Relaxed structures: Sc3Se2S2

A uniaxial stress strained Sc3Se2S2 along [010]. Positive strain is tensile. Indices refer to the conventional cell of the ordered crystal (C2/m). The atoms and the rest of the lattice relaxed, so that the only stress is the imposed one.

Sc3Se2S2 (C2/m), relaxed in r2SCAN (VASP):
{"group": "C2/m", "cell": {"a": 13.954, "b": 3.797, "c": 6.576, "beta": 116.15}, "sites": [["S", "4i", 0.1302, 0, 0.8175], ["Sc", "2a", 0, 0, 0], ["Sc", "4i", 0.2371, 0.5, 0.7572], ["Se", "4i", 0.1289, 0.5, 0.2936]]}

Sc3Se2S2 (C2/m), relaxed in PBEsol (VASP):
{"group": "C2/m", "cell": {"a": 13.801, "b": 3.739, "c": 6.475, "beta": 115.57}, "sites": [["S", "4i", 0.13, 0, 0.8154], ["Sc", "2a", 0, 0, 0], ["Sc", "4i", 0.2394, 0.5, 0.759], ["Se", "4i", 0.1267, 0.5, 0.2961]]}

Sc3Se2S2 (C2/m), -2% uniaxial strain along [010], relaxed in r2SCAN (VASP):
{"group": "C2/m", "cell": {"a": 14.029, "b": 3.72, "c": 6.605, "beta": 116.06}, "sites": [["S", "4i", 0.13, 0, 0.8191], ["Sc", "2a", 0, 0, 0], ["Sc", "4i", 0.2378, 0.5, 0.7578], ["Se", "4i", 0.1288, 0.5, 0.2958]]}

Sc3Se2S2 (C2/m), -2% uniaxial strain along [010], relaxed in PBEsol (VASP):
{"group": "C2/m", "cell": {"a": 13.875, "b": 3.664, "c": 6.502, "beta": 115.45}, "sites": [["S", "4i", 0.1298, 0, 0.8171], ["Sc", "2a", 0, 0, 0], ["Sc", "4i", 0.2402, 0.5, 0.7597], ["Se", "4i", 0.1265, 0.5, 0.2987]]}

Sc3Se2S2 (C2/m), -1% uniaxial strain along [010], relaxed in r2SCAN (VASP):
{"group": "C2/m", "cell": {"a": 13.992, "b": 3.758, "c": 6.59, "beta": 116.1}, "sites": [["S", "4i", 0.1301, 0, 0.8183], ["Sc", "2a", 0, 0, 0], ["Sc", "4i", 0.2375, 0.5, 0.7575], ["Se", "4i", 0.1289, 0.5, 0.2947]]}

Sc3Se2S2 (C2/m), -1% uniaxial strain along [010], relaxed in PBEsol (VASP):
{"group": "C2/m", "cell": {"a": 13.838, "b": 3.702, "c": 6.488, "beta": 115.51}, "sites": [["S", "4i", 0.1299, 0, 0.8162], ["Sc", "2a", 0, 0, 0], ["Sc", "4i", 0.2398, 0.5, 0.7594], ["Se", "4i", 0.1266, 0.5, 0.2974]]}

Sc3Se2S2 (C2/m), +1% uniaxial strain along [010], relaxed in r2SCAN (VASP):
{"group": "C2/m", "cell": {"a": 13.918, "b": 3.834, "c": 6.561, "beta": 116.19}, "sites": [["S", "4i", 0.1304, 0, 0.8167], ["Sc", "2a", 0, 0, 0], ["Sc", "4i", 0.2368, 0.5, 0.7569], ["Se", "4i", 0.129, 0.5, 0.2925]]}

Sc3Se2S2 (C2/m), +1% uniaxial strain along [010], relaxed in PBEsol (VASP):
{"group": "C2/m", "cell": {"a": 13.764, "b": 3.776, "c": 6.46, "beta": 115.61}, "sites": [["S", "4i", 0.1302, 0, 0.8146], ["Sc", "2a", 0, 0, 0], ["Sc", "4i", 0.239, 0.5, 0.7587], ["Se", "4i", 0.1268, 0.5, 0.2949]]}

Sc3Se2S2 (C2/m), +2% uniaxial strain along [010], relaxed in r2SCAN (VASP):
{"group": "C2/m", "cell": {"a": 13.883, "b": 3.872, "c": 6.545, "beta": 116.22}, "sites": [["S", "4i", 0.1305, 0, 0.816], ["Sc", "2a", 0, 0, 0], ["Sc", "4i", 0.2364, 0.5, 0.7565], ["Se", "4i", 0.129, 0.5, 0.2915]]}

Sc3Se2S2 (C2/m), +2% uniaxial strain along [010], relaxed in PBEsol (VASP):
{"group": "C2/m", "cell": {"a": 13.728, "b": 3.814, "c": 6.446, "beta": 115.65}, "sites": [["S", "4i", 0.1303, 0, 0.8137], ["Sc", "2a", 0, 0, 0], ["Sc", "4i", 0.2386, 0.5, 0.7584], ["Se", "4i", 0.1269, 0.5, 0.2936]]}

Sc3Se2S2 (C2/m), +2% uniaxial strain along [010], other dimensions held, relaxed in r2SCAN (VASP):
{"group": "C2/m", "cell": {"a": 13.955, "b": 3.872, "c": 6.576, "beta": 116.14}, "sites": [["S", "4i", 0.1312, 0, 0.8181], ["Sc", "2a", 0, 0, 0], ["Sc", "4i", 0.2365, 0.5, 0.7567], ["Se", "4i", 0.1292, 0.5, 0.2916]]}

Sc3Se2S2 (C2/m), +2% uniaxial strain along [010], other dimensions held, relaxed in PBEsol (VASP):
{"group": "C2/m", "cell": {"a": 13.801, "b": 3.814, "c": 6.475, "beta": 115.56}, "sites": [["S", "4i", 0.131, 0, 0.8159], ["Sc", "2a", 0, 0, 0], ["Sc", "4i", 0.2387, 0.5, 0.7585], ["Se", "4i", 0.1272, 0.5, 0.2936]]}
